Triclinic Sr4AsP11 from first principles

Sr4AsP11 was built from BaP3 (P21/c) by replacing 8.33% of the P by As in an ordered pattern, then replacing Ba by Sr.

We optimised the atoms and lattice with plane-wave HSE06 in our DFT code. For comparison we relaxed it with r2SCAN (our DFT code) and r2SCAN+D4+SOC (our DFT code).

Computing times, on virtual CPUs of a shared AMD EPYC server
Method | k-points | One run
HSE06 (our DFT code) | 3×2×2 | 2.1 min on 1 CPU
r2SCAN (our DFT code) | 4×3×3 | 2.2 min on 1 CPU
r2SCAN+D4+SOC (our DFT code) | 4×3×3 | 1.8 min on 2 CPUs
TM (VASP) | 4×3×3 | not given
DSH (our DFT code) | 2×2×2 | 84 s on 1 CPU
One run is the wall time to compute the 16-atom cell from scratch, at fixed geometry with those k-points, plus any analysis of its bands, orbitals and charges, which differs between methods. One run of DSH (our DFT code) leaves out the run for its permittivity. Semilocal runs correct the energies, forces and stresses of HSE06 (our DFT code) for a coarse k-mesh, and a single run's time leaves them out.

The formation energy's elemental references include orthorhombic P. The HSE06 k-mesh is coarse, which can put its gap about 0.05 eV off.

Method | Band gap (eV) | Formation energy (eV/atom) | Volume per atom (Å³)
HSE06 | 2.07 | −0.686 | 23.98
r2SCAN | 1.64 | −0.742 | 23.94
r2SCAN+D4+SOC | 1.57 | −0.734 | 23.48

In HSE06 the gap is indirect. PBEsol+D3(BJ) in the program Quantum ESPRESSO disagrees on the band gap, giving 0.92 eV. PBEsol in our DFT code disagrees on the band gap, giving 1.05 eV.

At 0 K, HSE06 finds no imaginary vibration at the zone centre.

The crystal is triclinic (P1). Its primitive cell in fractional coordinates:
a, b, c = 6.249, 7.977, 8.071 Å; α, β, γ = 89.53°, 107.47°, 90.57°
As 0.1778 0.7083 0.5433
P 0.8165 0.2909 0.4542
P 0.813 0.2138 0.9572
P 0.1871 0.7915 0.0479
P 0.3044 0.5543 0.1755
P 0.6944 0.446 0.8182
P 0.6996 0.0541 0.3259
P 0.3024 0.9568 0.683
P 0.4739 0.6278 0.4459
P 0.5376 0.3706 0.5466
P 0.5377 0.129 0.0546
P 0.4628 0.8736 0.9511
Sr 0.1909 0.1001 0.3083
Sr 0.8049 0.8997 0.6973
Sr 0.8073 0.5952 0.182
Sr 0.1897 0.3883 0.8089